Relaxed structures: HfS3

In HfS3, every Hf atom was replaced by Ti or Zr. Each began in the structure of HfS3, and the atoms and the lattice relaxed within its symmetry.

TiS3 (P21/m), held on the lattice of HfS3, relaxed in r2SCAN+D3(BJ) (VASP):
{"group": "P2_1/m", "cell": {"a": 5.088, "b": 3.584, "c": 8.951, "beta": 97.32}, "sites": [["S", "2e", 0.1228, 0.25, 0.8144], ["S", "2e", 0.2392, 0.25, 0.4533], ["S", "2e", 0.4798, 0.75, 0.1872], ["Ti", "2e", 0.2831, 0.75, 0.6479]]}

TiS3 (P21/m), held on the lattice of HfS3, relaxed in PBE+D3(BJ) (VASP):
{"group": "P2_1/m", "cell": {"a": 5.045, "b": 3.573, "c": 8.876, "beta": 97.13}, "sites": [["S", "2e", 0.1183, 0.25, 0.8163], ["S", "2e", 0.2391, 0.25, 0.452], ["S", "2e", 0.4779, 0.75, 0.1858], ["Ti", "2e", 0.2824, 0.75, 0.6489]]}
